Ni4AgCoSn2 (R3m)

This crystal was built from Ni4AgCuSn2 (R3m; itself made from Ni3Sn by substitution) by replacing Cu by Co.

PBEsol: plane-wave DFT (VASP), gave the structure
PET-OMat-S: machine-learned potential, relaxed for itself

Computing times, on virtual CPUs of a shared Intel Xeon server
Method | k-points | One run
PBEsol (VASP) | 9×9×9 | 2.9 min on 6 CPUs
PET-OMat-S | n/a | under 1 s on 1 CPU
One run is the wall time to compute the 8-atom cell from scratch, at fixed geometry with those k-points, plus any analysis of its bands, orbitals and charges, which differs between methods.

A machine-learned potential finds that this structure, once disturbed, distorts and gains at least 60 meV per atom. The density of states is a broadened average over interpolated bands, and can be 20% or more from the value at the Fermi level itself. The spins were started parallel, and another order may lie lower.

The crystal is trigonal (R3m). Its primitive cell in extended XYZ format, in Å:
8
Lattice="2.1115 3.6572 0 -2.1115 3.6572 0 0 -2.4382 6.9497" pbc="T T T"
Ni 0 4.876 1.669
Ni 0 0 2.642
Ni 0 0 5.322
Ni 0 2.438 6.078
Co 0 2.438 0.794
Ag 0 4.876 4.393
Sn 0 0 0.124
Sn 0 2.438 3.303

Property | Method and value
Formation energy (eV/atom) | PBEsol gives 0.005, PET-OMat-S gives 0.043
Spin moment per atom (μB) | PBEsol gives 0.11
Volume per atom (Å³) | PBEsol gives 13.42, PET-OMat-S gives 14.02
Density of states at E_F (states/eV per atom) | PBEsol gives 0.95

It has no band gap in PBEsol, and the states at the Fermi level are mainly Ni d and Co d.

At 0 K, PET-OMat-S finds almost no stiffness against one strain.